Relaxed structures: Co3Ni3Si4

One point defect at a time was put into Co3Ni3Si4: Si vacancy (site 2 of 4); Ni vacancy (next to 2 Co, 3 Ni and 6 Si). The perfect cell has 30 atoms. Its lattice was held, and the atoms relaxed.

Co3Ni3Si4 (Pmm2), spin-polarized, relaxed in r2SCAN:
{"group": "Pmm2", "cell": {"a": 3.783, "b": 4.746, "c": 6.542}, "sites": [["Co", "1d", 0.5, 0.5, 0.0005], ["Co", "2h", 0.5, 0.2379, 0.3357], ["Ni", "1b", 0, 0.5, 0.4989], ["Ni", "2g", 0, 0.245, 0.8321], ["Si", "1a", 0, 0, 0.5012], ["Si", "1b", 0, 0.5, 0.1656], ["Si", "1c", 0.5, 0, 0.998], ["Si", "1d", 0.5, 0.5, 0.6668]]}

Co3Ni3Si4 (Pmm2), spin-polarized, relaxed in PBEsol:
{"group": "Pmm2", "cell": {"a": 3.753, "b": 4.751, "c": 6.505}, "sites": [["Co", "1d", 0.5, 0.5, 0.0015], ["Co", "2h", 0.5, 0.2407, 0.3351], ["Ni", "1b", 0, 0.5, 0.4988], ["Ni", "2g", 0, 0.2439, 0.8314], ["Si", "1a", 0, 0, 0.4976], ["Si", "1b", 0, 0.5, 0.1662], ["Si", "1c", 0.5, 0, 0.0022], ["Si", "1d", 0.5, 0.5, 0.6674]]}

A neutral Si vacancy (site 2 of 4) in Co3Ni3Si4 (Pmm2), 30-atom cell, spin-polarized, relaxed in r2SCAN:
29
Lattice="-3.7825 -4.7461 0 0 0 -6.542 7.565 -4.7461 0" pbc="T T T"
Si -1.93 -4.767 -6.538
Si 1.93 -4.725 -6.538
Co 1.891 -2.373 -6.537
Co 2.085 -7.103 -6.432
Co 5.48 -7.135 -6.432
Si 0.029 -7.129 -5.462
Si -0.029 -2.363 -5.462
Co 5.73 -5.875 -4.356
Co 5.618 -3.617 -4.356
Co -1.884 -5.892 -4.33
Co 1.824 -5.859 -4.326
Co -1.824 -3.633 -4.326
Co 1.884 -3.6 -4.33
Ni 3.783 -7.119 -3.542
Si 3.767 -4.762 -3.331
Si -3.767 -4.73 -3.331
Si 0 -4.746 -3.215
Ni -0.011 -2.359 -3.24
Ni 3.794 -2.387 -3.24
Si 1.966 -7.117 -2.179
Si 5.599 -7.121 -2.179
Si 1.891 -2.373 -2.163
Ni 3.78 -8.34 -1.224
Ni 3.785 -5.898 -1.224
Ni 0.09 -5.914 -1.049
Ni -0.09 -3.578 -1.049
Ni 3.861 -3.571 -1.046
Ni -0.078 -1.175 -1.046
Si 5.674 -4.746 -0.002

A neutral Si vacancy (site 2 of 4) in Co3Ni3Si4 (Pmm2), 30-atom cell, spin-polarized, relaxed in PBEsol:
29
Lattice="-3.7533 -4.7505 0 0 0 -6.5047 7.5066 -4.7505 0" pbc="T T T"
Si -1.915 -4.758 -6.482
Si 5.63 -4.751 -6.48
Si 1.915 -4.743 -6.482
Co 1.877 -2.375 -6.475
Co 2.106 -7.117 -6.381
Co 5.4 -7.134 -6.381
Si 0.061 -7.135 -5.44
Si -0.061 -2.366 -5.44
Co -1.875 -5.903 -4.311
Co 1.805 -5.869 -4.301
Co 5.701 -5.876 -4.317
Co -1.805 -3.632 -4.301
Co 1.875 -3.598 -4.311
Co 5.559 -3.625 -4.317
Ni 3.753 -7.126 -3.596
Si 3.729 -4.763 -3.316
Si -3.729 -4.738 -3.316
Ni 0.01 -7.13 -3.227
Si 0 -4.751 -3.204
Ni -0.01 -2.371 -3.227
Si 1.956 -7.123 -2.163
Si 5.551 -7.128 -2.163
Si 1.877 -2.375 -2.137
Ni 3.753 -8.349 -1.235
Ni 3.753 -5.903 -1.235
Ni 0.091 -5.919 -1.043
Ni -0.091 -3.582 -1.043
Ni 3.831 -3.578 -1.042
Ni -0.078 -1.172 -1.042

A neutral Ni vacancy (next to 2 Co, 3 Ni and 6 Si) in Co3Ni3Si4 (Pmm2), 30-atom cell, spin-polarized, relaxed in r2SCAN:
29
Lattice="-3.7825 -4.7461 0 0 0 -6.542 7.565 -4.7461 0" pbc="T T T"
Co 1.914 -7.241 -6.539
Si 0.014 -7.099 -5.474
Si -0.014 -2.291 -5.475
Si 3.786 -7.096 -5.442
Co 1.907 -5.891 -4.366
Co 1.893 -3.62 -4.368
Co -1.873 -5.87 -4.34
Co 5.642 -5.884 -4.342
Co -1.887 -3.613 -4.335
Co 5.673 -3.63 -4.319
Ni -0.003 -7.116 -3.288
Si 0.023 -4.74 -3.254
Ni 0.006 -2.354 -3.287
Si 0 -0.01 -3.29
Ni 3.786 -7.179 -3.234
Si 3.761 -4.768 -3.247
Si 1.886 -7.111 -2.172
Si 5.688 -7.033 -2.167
Si 1.889 -2.38 -2.18
Ni 0.055 -5.926 -1.09
Ni 3.739 -5.936 -1.087
Ni 0.006 -3.592 -1.107
Ni 3.758 -3.588 -1.105
Ni -0.012 -1.093 -1.116
Si 5.62 -4.788 -0.006
Si -1.844 -4.729 -0.002
Si 1.889 -4.749 -0.03
Co -1.903 -2.408 -0.004
Co 1.884 -2.313 -0.004

A neutral Ni vacancy (next to 2 Co, 3 Ni and 6 Si) in Co3Ni3Si4 (Pmm2), 30-atom cell, spin-polarized, relaxed in PBEsol:
29
Lattice="-3.7533 -4.7505 0 0 0 -6.5047 7.5066 -4.7505 0" pbc="T T T"
Co 1.906 -7.275 -6.497
Si 5.551 -4.799 -6.469
Si -1.811 -4.725 -6.479
Si 1.879 -4.75 -6.487
Co 1.868 -2.279 -6.501
Si 0.016 -7.133 -5.442
Si 3.756 -7.081 -5.405
Si -0.013 -2.313 -5.435
Co 1.897 -5.912 -4.355
Co 1.879 -3.588 -4.352
Co -1.858 -5.878 -4.311
Co 5.592 -5.911 -4.322
Co -1.864 -3.604 -4.313
Co 5.618 -3.617 -4.292
Ni 0 -7.104 -3.269
Si 3.722 -4.765 -3.264
Si 7.496 -4.755 -3.323
Si 0.044 -4.736 -3.264
Ni 0.005 -2.343 -3.261
Ni 3.754 -7.193 -3.219
Si 1.873 -7.181 -2.157
Si 5.636 -7.067 -2.154
Si 1.879 -2.367 -2.162
Ni 0.082 -5.924 -1.083
Ni 3.698 -5.942 -1.091
Ni 0.019 -3.593 -1.103
Ni 3.71 -3.596 -1.107
Ni -0.023 -1.079 -1.113
Co -1.887 -2.412 0
